Orthorhombic SnZr2SiO8 from first principles

This crystal was derived from SnGe2SiO8 (Cmmm; itself made from GeO2 by substitution) by rearranging the Si and Ge atoms into a pattern of space group Cmm2, then replacing Ge by Zr.

Method
We optimised the atoms and lattice with plane-wave PBEsol, keeping the symmetry. We then ran the hybrid HSEsol on the result. For comparison we relaxed it with the machine-learned potential SevenNet-0+D3(BJ).

Computing times, on virtual CPUs of a shared Intel Xeon (Granite Rapids) server
Method | k-points | One run
PBEsol | 6×6×4 | 87 s on 1 CPU
r2SCAN+rVV10 | 6×6×4 | 53 s on 1 CPU
HSEsol | 3×3×3 | 74 s on 1 CPU
SevenNet-0+D3(BJ) | n/a | 1 s on 1 CPU
One run is the wall time to compute the 12-atom cell from scratch, at fixed geometry with those k-points, plus any analysis of its bands, orbitals and charges, which differs between methods.

In PBEsol, the conduction edge lies off the points of symmetry and was only roughly located, which at times puts the electron mass 10% or more off.

Structure
The crystal is orthorhombic (Cmm2). Its primitive cell in extended XYZ format, in Å:
12
Lattice="-3.2813 -3.3125 0 3.2813 -3.3125 0 0 0 6.217" pbc="T T T"
O 0 -1.837 4.686
O 2.081 -3.313 6.001
O 0 -4.788 4.686
O -2.081 -3.313 6.001
O 0 -2.051 1.587
O 2.076 -3.313 3.281
O 0 -4.575 1.587
O -2.076 -3.313 3.281
Zr 0 -3.313 6.136
Zr 0 0 1.536
Si 0 0 4.645
Sn 0 -3.313 3.2

Zr has 6 O at 2.05 to 2.12 Å; Si has 6 O at 1.81 to 1.84 Å; Sn has 6 O at 2.05 to 2.09 Å.

Properties
Property | Method and value
Band gap (eV) | PBEsol gives 2.79, HSEsol gives 4.46
Formation energy (eV/atom) | PBEsol gives −2.749, SevenNet-0+D3(BJ) gives −2.731
Volume per atom (Å³) | PBEsol gives 11.26, SevenNet-0+D3(BJ) gives 11.53
Bulk modulus (GPa) | SevenNet-0+D3(BJ) gives 213
Harmonic-mean electron mass (m_e) | PBEsol gives 1.306
Harmonic-mean hole mass (m_e) | PBEsol gives 2.06

In PBEsol the gap is nearly direct; the valence edge is mainly O p; the conduction edge is mainly Zr d. r2SCAN+rVV10 in a DFT program disagrees on the harmonic-mean electron mass, giving 1.863 m_e.

Stability
At 0 K, SevenNet-0+D3(BJ) finds no imaginary vibration in a supercell of 48 atoms.